Crystal record: HgSiNBi (P3m1)

This crystal was built from HgSiNP (P3m1; itself made from GaP by substitution) by replacing P by Bi.

The geometry is from PBE (VASP, 520 eV cutoff) under symmetry constraints. Values from the machine-learned potential MACE-MPA-0 and r2SCAN+rVV10 (VASP) follow a separate relaxation.

Computing times, on virtual CPUs of a shared server
Method | k-points | One run
PBE (VASP) | 11×11×6 | 76 s on 1 CPU
r2SCAN+rVV10 (VASP) | 11×11×6 | 2.9 min on 2 CPUs
MACE-MPA-0 | n/a | under 1 s on 1 CPU
One run is the wall time to compute the 4-atom cell from scratch, at fixed geometry with those k-points, plus any analysis of its bands, orbitals and charges, which differs between methods.

The density of states is a broadened average over interpolated bands, and can be 20% or more from the value at the Fermi level itself. The Fermi velocity is from interpolated bands, which at times puts it 10 to 20% too low.

data_HgSiNBi
_symmetry_space_group_name_H-M 'P3m1'
_symmetry_Int_Tables_number 156
_cell_length_a 4.034
_cell_length_b 4.034
_cell_length_c 6.745
_cell_angle_alpha 90
_cell_angle_beta 90
_cell_angle_gamma 120
loop_
_atom_site_label
_atom_site_fract_x
_atom_site_fract_y
_atom_site_fract_z
N1 0.3333 0.6667 0.8419
Si1 0.3333 0.6667 0.5871
Bi1 0 0 0.3823
Hg1 0 0 0.9367

At 0 K, PBE finds no imaginary vibration at the zone centre. In PBE it is unstable against its elements.

Formation energy (eV/atom): PBE gives 0.485, MACE-MPA-0 gives 0.442
Volume per atom (Å³): PBE gives 23.76, MACE-MPA-0 gives 23.42, r2SCAN+rVV10 gives 22.81
Bulk modulus (GPa): PBE gives 51, MACE-MPA-0 gives 50
Density of states at E_F (states/eV per atom): PBE gives 0.17, r2SCAN+rVV10 gives 0.14
Shear modulus (GPa): PBE gives 15, MACE-MPA-0 gives 12
Debye temperature from elasticity (K): PBE gives 160, MACE-MPA-0 gives 147
Highest phonon at Γ (cm⁻¹): PBE gives 782, MACE-MPA-0 gives 727
Mean Fermi velocity (10⁵ m/s): PBE gives 3.1

It has no band gap in PBE, and the states at the Fermi level are mainly Bi p and N p.